Relaxed structures: BaSO4

Films of BaSO4 with (001) faces were cut to different thicknesses. Each has the bulk's composition, and bare surfaces. The in-plane lattice was held at the bulk's, and all atoms relaxed.

BaSO4 (Pnma), relaxed in HSE06:
{"group": "Pnma", "cell": {"a": 8.911, "b": 5.507, "c": 7.2}, "sites": [["Ba", "4c", 0.1855, 0.75, 0.3432], ["O", "4c", 0.0878, 0.25, 0.1076], ["O", "4c", 0.1816, 0.75, 0.9512], ["O", "8d", 0.08, 0.5319, 0.6906], ["S", "4c", 0.062, 0.75, 0.8102]]}

BaSO4 (Pnma), relaxed in r2SCAN+D3(BJ)-ATM:
{"group": "Pnma", "cell": {"a": 8.878, "b": 5.427, "c": 7.149}, "sites": [["Ba", "4c", 0.1842, 0.75, 0.3419], ["O", "4c", 0.0862, 0.25, 0.1051], ["O", "4c", 0.1863, 0.75, 0.9495], ["O", "8d", 0.0809, 0.5282, 0.6879], ["S", "4c", 0.0639, 0.75, 0.8092]]}

The (001) surface of BaSO4 (Pnma), 3.6 Å film, relaxed in HSE06:
12
Lattice="8.9065 0 0 0 5.4996 0 0 0 15.8808" pbc="T T F"
O 2.649 1.375 6.712
O 5.108 1.375 6.712
O 8.332 0.144 7.519
S 3.879 1.375 7.51
O 8.332 2.606 7.519
Ba 1.652 4.125 7.94
Ba 6.105 4.125 7.94
O 3.879 0.144 8.362
S 8.332 1.375 8.371
O 3.879 2.606 8.362
O 0.655 1.375 9.169
O 7.102 1.375 9.169

The (001) surface of BaSO4 (Pnma), 3.6 Å film, relaxed in PBEsol:
12
Lattice="8.8447 0 0 0 5.4196 0 0 0 15.8808" pbc="T T F"
O 2.609 1.355 6.747
O 5.095 1.355 6.748
O 8.274 0.114 7.466
O 8.274 2.596 7.466
S 3.852 1.355 7.554
Ba 1.641 4.065 7.94
Ba 6.063 4.065 7.941
S 8.274 1.355 8.327
O 3.852 0.114 8.415
O 3.852 2.596 8.415
O 0.672 1.355 9.133
O 7.032 1.355 9.133

The (001) surface of BaSO4 (Pnma), 3.6 Å film, relaxed in r2SCAN:
12
Lattice="8.9042 0 0 0 5.4504 0 0 0 15.8808" pbc="T T F"
O 2.643 1.363 6.759
O 5.112 1.363 6.759
O 8.33 0.13 7.46
O 8.33 2.595 7.46
S 3.878 1.363 7.565
Ba 1.652 4.088 7.94
Ba 6.104 4.088 7.94
S 8.33 1.363 8.316
O 3.878 0.13 8.421
O 3.878 2.595 8.421
O 0.66 1.363 9.121
O 7.096 1.363 9.121

The (001) surface of BaSO4 (Pnma), 3.6 Å film, relaxed in r2SCAN+D3(BJ)-ATM:
12
Lattice="8.8806 0 0 0 5.4249 0 0 0 15.8808" pbc="T T F"
O 2.634 1.356 6.766
O 5.101 1.356 6.766
O 8.308 0.125 7.451
O 8.308 2.587 7.451
S 3.867 1.356 7.572
Ba 1.647 4.069 7.94
Ba 6.088 4.069 7.94
S 8.308 1.356 8.309
O 3.867 0.125 8.43
O 3.867 2.587 8.43
O 0.661 1.356 9.115
O 7.074 1.356 9.115

The (001) surface of BaSO4 (Pnma), 7.1 Å film, relaxed in HSE06:
24
Lattice="8.9065 0 0 0 5.4996 0 0 0 19.4473" pbc="T T F"
O 2.682 1.375 6.55
O 5.121 1.375 6.833
O 8.228 0.153 7.471
S 3.823 1.375 7.474
O 8.228 2.597 7.471
Ba 1.579 4.125 7.525
S 8.328 1.375 8.291
O 3.703 0.169 8.367
O 3.703 2.58 8.367
Ba 6.096 4.125 8.597
O 0.714 1.375 9.001
O 7.198 1.375 9.257
O 1.708 4.125 10.191
O 8.193 4.125 10.447
Ba 2.811 1.375 10.85
O 5.204 2.919 11.081
O 5.204 5.33 11.081
S 0.579 4.125 11.156
Ba 7.328 1.375 11.922
O 0.678 2.903 11.976
S 5.083 4.125 11.973
O 0.678 5.347 11.976
O 3.786 4.125 12.614
O 6.224 4.125 12.897

The (001) surface of BaSO4 (Pnma), 7.1 Å film, relaxed in PBEsol:
24
Lattice="8.8447 0 0 0 5.4196 0 0 0 19.4473" pbc="T T F"
O 2.633 1.355 6.577
O 5.1 1.355 6.855
O 8.152 0.122 7.46
S 3.791 1.355 7.503
O 8.152 2.587 7.46
Ba 1.563 4.065 7.555
S 8.255 1.355 8.287
O 3.67 0.139 8.408
O 3.67 2.57 8.408
Ba 6.047 4.065 8.615
O 0.715 1.355 9.006
O 7.11 1.355 9.259
O 1.735 4.065 10.188
O 8.129 4.065 10.442
Ba 2.798 1.355 10.832
O 5.175 2.849 11.04
O 5.175 5.28 11.04
S 0.59 4.065 11.16
Ba 7.282 1.355 11.893
S 5.054 4.065 11.945
O 0.692 2.832 11.987
O 0.692 5.297 11.987
O 3.745 4.065 12.592
O 6.212 4.065 12.871

The (001) surface of BaSO4 (Pnma), 7.1 Å film, relaxed in r2SCAN:
24
Lattice="8.9042 0 0 0 5.4504 0 0 0 19.4473" pbc="T T F"
O 2.687 1.363 6.566
O 5.135 1.363 6.879
O 8.215 0.138 7.457
S 3.823 1.363 7.507
O 8.215 2.587 7.457
Ba 1.575 4.088 7.529
S 8.315 1.363 8.283
O 3.692 0.153 8.401
O 3.692 2.572 8.401
Ba 6.089 4.088 8.581
O 0.71 1.363 8.997
O 7.179 1.363 9.251
O 1.725 4.088 10.196
O 8.194 4.088 10.451
Ba 2.816 1.363 10.866
O 5.212 2.878 11.046
O 5.212 5.298 11.046
S 0.589 4.088 11.164
Ba 7.329 1.363 11.918
S 5.081 4.088 11.94
O 0.69 2.864 11.991
O 0.69 5.312 11.991
O 3.769 4.088 12.568
O 6.217 4.088 12.881

The (001) surface of BaSO4 (Pnma), 7.1 Å film, relaxed in r2SCAN+D3(BJ)-ATM:
24
Lattice="8.8806 0 0 0 5.4249 0 0 0 19.4473" pbc="T T F"
O 2.676 1.356 6.573
O 5.123 1.356 6.882
O 8.188 0.133 7.458
S 3.813 1.356 7.513
O 8.188 2.579 7.458
Ba 1.571 4.069 7.526
S 8.29 1.356 8.285
O 3.684 0.148 8.407
O 3.684 2.565 8.407
Ba 6.071 4.069 8.581
O 0.709 1.356 8.997
O 7.155 1.356 9.254
O 1.725 4.069 10.194
O 8.172 4.069 10.45
Ba 2.809 1.356 10.867
O 5.197 2.86 11.041
O 5.197 5.277 11.041
S 0.591 4.069 11.162
Ba 7.309 1.356 11.921
S 5.068 4.069 11.934
O 0.692 2.846 11.989
O 0.692 5.291 11.989
O 3.757 4.069 12.565
O 6.205 4.069 12.874

The (001) surface of BaSO4 (Pnma), 10.7 Å film, relaxed in HSE06:
36
Lattice="8.9065 0 0 0 5.4996 0 0 0 23.0139" pbc="T T F"
O 2.722 1.375 6.505
O 5.158 1.375 6.81
S 3.854 1.375 7.441
O 8.254 0.153 7.504
O 8.254 2.597 7.504
Ba 1.611 4.125 7.456
O 3.727 0.166 8.326
S 8.362 1.375 8.332
O 3.727 2.584 8.326
Ba 6.136 4.125 8.553
O 0.767 1.375 9.001
O 7.254 1.375 9.313
O 1.659 4.125 10.119
O 8.158 4.125 10.493
Ba 2.822 1.375 10.843
O 5.178 2.926 11.037
O 5.178 5.324 11.037
S 0.57 4.125 11.118
S 5.024 4.125 11.896
O 0.724 2.926 11.977
O 0.724 5.324 11.977
Ba 7.276 1.375 12.171
O 3.704 4.125 12.521
O 6.112 4.125 12.894
O 2.801 1.375 13.701
O 5.221 1.375 14.012
Ba 1.683 4.125 14.461
O 8.181 0.166 14.688
S 3.908 1.375 14.682
O 8.181 2.584 14.688
O 3.801 0.153 15.51
O 3.801 2.597 15.51
S 8.308 1.375 15.573
Ba 6.064 4.125 15.558
O 0.705 1.375 16.203
O 7.175 1.375 16.509

The (001) surface of BaSO4 (Pnma), 10.7 Å film, relaxed in PBEsol:
36
Lattice="8.8447 0 0 0 5.4196 0 0 0 23.0139" pbc="T T F"
O 2.686 1.355 6.545
O 5.149 1.355 6.867
O 8.179 0.123 7.51
S 3.828 1.355 7.493
O 8.179 2.587 7.51
Ba 1.597 4.065 7.496
S 8.293 1.355 8.346
O 3.694 0.136 8.389
O 3.694 2.574 8.389
Ba 6.087 4.065 8.586
O 0.78 1.355 9.013
O 7.178 1.355 9.341
O 1.69 4.065 10.131
O 8.095 4.065 10.484
Ba 2.804 1.355 10.847
O 5.151 2.855 11.02
O 5.151 5.274 11.02
S 0.577 4.065 11.125
S 5 4.065 11.889
O 0.728 2.855 11.994
O 0.728 5.274 11.994
Ba 7.226 1.355 12.167
O 3.673 4.065 12.53
O 6.112 4.065 12.883
O 2.756 1.355 13.673
O 5.202 1.355 14.001
Ba 1.664 4.065 14.428
O 8.117 0.136 14.625
O 8.117 2.574 14.625
S 3.87 1.355 14.668
O 3.757 0.123 15.504
S 8.25 1.355 15.521
O 3.757 2.587 15.504
Ba 6.02 4.065 15.518
O 0.727 1.355 16.147
O 7.109 1.355 16.469

The (001) surface of BaSO4 (Pnma), 10.7 Å film, relaxed in r2SCAN:
36
Lattice="8.9042 0 0 0 5.4504 0 0 0 23.0139" pbc="T T F"
O 2.731 1.363 6.526
O 5.176 1.363 6.871
O 8.237 0.139 7.492
S 3.855 1.363 7.484
O 8.237 2.587 7.492
Ba 1.605 4.088 7.464
S 8.347 1.363 8.326
O 3.715 0.15 8.37
O 3.715 2.576 8.37
Ba 6.123 4.088 8.554
O 0.764 1.363 8.996
O 7.236 1.363 9.313
O 1.689 4.088 10.133
O 8.168 4.088 10.48
Ba 2.825 1.363 10.86
O 5.182 2.885 11.027
O 5.182 5.291 11.027
S 0.583 4.088 11.122
S 5.035 4.088 11.891
O 0.73 2.885 11.987
O 0.73 5.291 11.987
Ba 7.277 1.363 12.154
O 3.716 4.088 12.534
O 6.141 4.088 12.881
O 2.784 1.363 13.701
O 5.216 1.363 14.018
Ba 1.671 4.088 14.46
O 8.168 0.15 14.644
O 8.168 2.576 14.644
S 3.895 1.363 14.688
O 3.785 0.139 15.522
S 8.307 1.363 15.53
O 3.785 2.587 15.522
Ba 6.057 4.088 15.55
O 0.724 1.363 16.143
O 7.183 1.363 16.488

The (001) surface of BaSO4 (Pnma), 10.7 Å film, relaxed in r2SCAN+D3(BJ)-ATM:
36
Lattice="8.8806 0 0 0 5.4249 0 0 0 23.0139" pbc="T T F"
O 2.72 1.356 6.542
O 5.165 1.356 6.882
O 8.214 0.134 7.497
S 3.846 1.356 7.498
O 8.214 2.579 7.497
Ba 1.601 4.069 7.47
S 8.322 1.356 8.332
O 3.707 0.145 8.384
O 3.707 2.568 8.384
Ba 6.105 4.069 8.561
O 0.76 1.356 9.007
O 7.208 1.356 9.315
O 1.69 4.069 10.136
O 8.146 4.069 10.482
Ba 2.821 1.356 10.866
O 5.171 2.867 11.025
O 5.171 5.271 11.025
S 0.584 4.069 11.124
S 5.024 4.069 11.89
O 0.73 2.867 11.988
O 0.73 5.271 11.988
Ba 7.261 1.356 12.147
O 3.705 4.069 12.532
O 6.13 4.069 12.878
O 2.768 1.356 13.699
O 5.2 1.356 14.007
Ba 1.665 4.069 14.453
O 8.147 0.145 14.63
O 8.147 2.568 14.63
S 3.882 1.356 14.682
O 3.774 0.134 15.516
S 8.286 1.356 15.516
O 3.774 2.579 15.516
Ba 6.041 4.069 15.544
O 0.724 1.356 16.132
O 7.16 1.356 16.472
